Relaxed structures: AgAlO2

In AgAlO2, one Al atom in 8 was replaced by Co, As or Tl. All runs used one cell of 32 atoms, in which the atoms and the lattice relaxed.

AgAlO2 (P63/mmc), relaxed in r2SCAN+rVV10:
{"group": "P6_3/mmc", "cell": {"a": 2.87, "c": 12.233}, "sites": [["Ag", "2c", "1/3", "2/3", 0.25], ["Al", "2a", 0, 0, 0], ["O", "4f", "1/3", "2/3", 0.0781]]}

Co substituting for Al in AgAlO2 (P63/mmc), 1 in 8, relaxed in HSE06:
{"group": "P-3m1", "cell": {"a": 5.77, "c": 12.217}, "sites": [["Ag", "2d", "1/3", "2/3", 0.75], ["Ag", "6i", 0.1663, 0.3326, 0.2498], ["Al", "1b", 0, 0, 0.5], ["Al", "3e", 0, 0.5, 0], ["Al", "3f", 0, 0.5, 0.5], ["Co", "1a", 0, 0, 0], ["O", "2d", "1/3", "2/3", 0.5779], ["O", "2d", "1/3", "2/3", 0.9218], ["O", "6i", 0.1666, 0.3333, 0.4219], ["O", "6i", 0.1674, 0.3347, 0.0779]]}

Co substituting for Al in AgAlO2 (P63/mmc), 1 in 8, relaxed in PBEsol:
{"group": "P-3m1", "cell": {"a": 5.75, "c": 12.199}, "sites": [["Ag", "2d", "1/3", "2/3", 0.7502], ["Ag", "6i", 0.1663, 0.3326, 0.2498], ["Al", "1b", 0, 0, 0.5], ["Al", "3e", 0, 0.5, 0], ["Al", "3f", 0, 0.5, 0.5], ["Co", "1a", 0, 0, 0], ["O", "2d", "1/3", "2/3", 0.5785], ["O", "2d", "1/3", "2/3", 0.922], ["O", "6i", 0.1667, 0.3333, 0.4214], ["O", "6i", 0.1668, 0.3336, 0.0786]]}

Co substituting for Al in AgAlO2 (P63/mmc), 1 in 8, relaxed in r2SCAN:
{"group": "P-3m1", "cell": {"a": 5.753, "c": 12.265}, "sites": [["Ag", "2d", "1/3", "2/3", 0.75], ["Ag", "6i", 0.1663, 0.3326, 0.2499], ["Al", "1b", 0, 0, 0.5], ["Al", "3e", 0, 0.5, 0], ["Al", "3f", 0, 0.5, 0.5], ["Co", "1a", 0, 0, 0], ["O", "2d", "1/3", "2/3", 0.5778], ["O", "2d", "1/3", "2/3", 0.9222], ["O", "6i", 0.1666, 0.3333, 0.4221], ["O", "6i", 0.1678, 0.3355, 0.0781]]}

Co substituting for Al in AgAlO2 (P63/mmc), 1 in 8, relaxed in r2SCAN+rVV10:
{"group": "P-3m1", "cell": {"a": 5.733, "c": 12.238}, "sites": [["Ag", "2d", "1/3", "2/3", 0.7501], ["Ag", "6i", 0.1663, 0.3326, 0.2499], ["Al", "1b", 0, 0, 0.5], ["Al", "3e", 0, 0.5, 0], ["Al", "3f", 0, 0.5, 0.5], ["Co", "1a", 0, 0, 0], ["O", "2d", "1/3", "2/3", 0.578], ["O", "2d", "1/3", "2/3", 0.922], ["O", "6i", 0.1666, 0.3333, 0.4218], ["O", "6i", 0.1677, 0.3354, 0.0783]]}

As substituting for Al in AgAlO2 (P63/mmc), 1 in 8, relaxed in HSE06:
{"group": "P-3m1", "cell": {"a": 5.868, "c": 12.269}, "sites": [["Ag", "2d", "1/3", "2/3", 0.749], ["Ag", "6i", 0.1683, 0.3365, 0.2522], ["Al", "1b", 0, 0, 0.5], ["Al", "3e", 0, 0.5, 0], ["Al", "3f", 0, 0.5, 0.5], ["As", "1a", 0, 0, 0], ["O", "2d", "1/3", "2/3", 0.5771], ["O", "2d", "1/3", "2/3", 0.9203], ["O", "6i", 0.1665, 0.3331, 0.4234], ["O", "6i", 0.1792, 0.3583, 0.0811]]}

As substituting for Al in AgAlO2 (P63/mmc), 1 in 8, relaxed in PBEsol:
{"group": "P-3m1", "cell": {"a": 5.847, "c": 12.251}, "sites": [["Ag", "2d", "1/3", "2/3", 0.7492], ["Ag", "6i", 0.1684, 0.3368, 0.2525], ["Al", "1b", 0, 0, 0.5], ["Al", "3e", 0, 0.5, 0], ["Al", "3f", 0, 0.5, 0.5], ["As", "1a", 0, 0, 0], ["O", "2d", "1/3", "2/3", 0.5776], ["O", "2d", "1/3", "2/3", 0.9204], ["O", "6i", 0.1665, 0.333, 0.4229], ["O", "6i", 0.1789, 0.3578, 0.0822]]}

As substituting for Al in AgAlO2 (P63/mmc), 1 in 8, relaxed in r2SCAN:
{"group": "P-3m1", "cell": {"a": 5.847, "c": 12.326}, "sites": [["Ag", "2d", "1/3", "2/3", 0.7491], ["Ag", "6i", 0.1683, 0.3367, 0.2525], ["Al", "1b", 0, 0, 0.5], ["Al", "3e", 0, 0.5, 0], ["Al", "3f", 0, 0.5, 0.5], ["As", "1a", 0, 0, 0], ["O", "2d", "1/3", "2/3", 0.5769], ["O", "2d", "1/3", "2/3", 0.9209], ["O", "6i", 0.1665, 0.333, 0.4236], ["O", "6i", 0.1791, 0.3583, 0.0814]]}

As substituting for Al in AgAlO2 (P63/mmc), 1 in 8, relaxed in r2SCAN+rVV10:
{"group": "P-3m1", "cell": {"a": 5.826, "c": 12.299}, "sites": [["Ag", "2d", "1/3", "2/3", 0.7491], ["Ag", "6i", 0.1682, 0.3365, 0.2525], ["Al", "1b", 0, 0, 0.5], ["Al", "3e", 0, 0.5, 0], ["Al", "3f", 0, 0.5, 0.5], ["As", "1a", 0, 0, 0], ["O", "2d", "1/3", "2/3", 0.5772], ["O", "2d", "1/3", "2/3", 0.9208], ["O", "6i", 0.1665, 0.333, 0.4234], ["O", "6i", 0.1791, 0.3583, 0.0817]]}

Tl substituting for Al in AgAlO2 (P63/mmc), 1 in 8, relaxed in HSE06:
{"group": "P-3m1", "cell": {"a": 5.923, "c": 12.271}, "sites": [["Ag", "2d", "1/3", "2/3", 0.7483], ["Ag", "6i", 0.1687, 0.3374, 0.253], ["Al", "1b", 0, 0, 0.5], ["Al", "3e", 0, 0.5, 0], ["Al", "3f", 0, 0.5, 0.5], ["O", "2d", "1/3", "2/3", 0.5765], ["O", "2d", "1/3", "2/3", 0.919], ["O", "6i", 0.1665, 0.333, 0.424], ["O", "6i", 0.1856, 0.3711, 0.0827], ["Tl", "1a", 0, 0, 0]]}

Tl substituting for Al in AgAlO2 (P63/mmc), 1 in 8, relaxed in PBEsol:
{"group": "P-3m1", "cell": {"a": 5.908, "c": 12.24}, "sites": [["Ag", "2d", "1/3", "2/3", 0.7485], ["Ag", "6i", 0.1686, 0.3373, 0.2533], ["Al", "1b", 0, 0, 0.5], ["Al", "3e", 0, 0.5, 0], ["Al", "3f", 0, 0.5, 0.5], ["O", "2d", "1/3", "2/3", 0.5771], ["O", "2d", "1/3", "2/3", 0.919], ["O", "6i", 0.1665, 0.333, 0.4236], ["O", "6i", 0.1864, 0.3728, 0.0839], ["Tl", "1a", 0, 0, 0]]}

Tl substituting for Al in AgAlO2 (P63/mmc), 1 in 8, relaxed in r2SCAN:
{"group": "P-3m1", "cell": {"a": 5.908, "c": 12.311}, "sites": [["Ag", "2d", "1/3", "2/3", 0.7484], ["Ag", "6i", 0.1685, 0.3371, 0.2531], ["Al", "1b", 0, 0, 0.5], ["Al", "3e", 0, 0.5, 0], ["Al", "3f", 0, 0.5, 0.5], ["O", "2d", "1/3", "2/3", 0.5764], ["O", "2d", "1/3", "2/3", 0.9193], ["O", "6i", 0.1665, 0.333, 0.4241], ["O", "6i", 0.1863, 0.3726, 0.0829], ["Tl", "1a", 0, 0, 0]]}

Tl substituting for Al in AgAlO2 (P63/mmc), 1 in 8, relaxed in r2SCAN+rVV10:
{"group": "P-3m1", "cell": {"a": 5.886, "c": 12.284}, "sites": [["Ag", "2d", "1/3", "2/3", 0.7485], ["Ag", "6i", 0.1684, 0.3368, 0.2531], ["Al", "1b", 0, 0, 0.5], ["Al", "3e", 0, 0.5, 0], ["Al", "3f", 0, 0.5, 0.5], ["O", "2d", "1/3", "2/3", 0.5767], ["O", "2d", "1/3", "2/3", 0.9193], ["O", "6i", 0.1665, 0.333, 0.4239], ["O", "6i", 0.1863, 0.3726, 0.0833], ["Tl", "1a", 0, 0, 0]]}
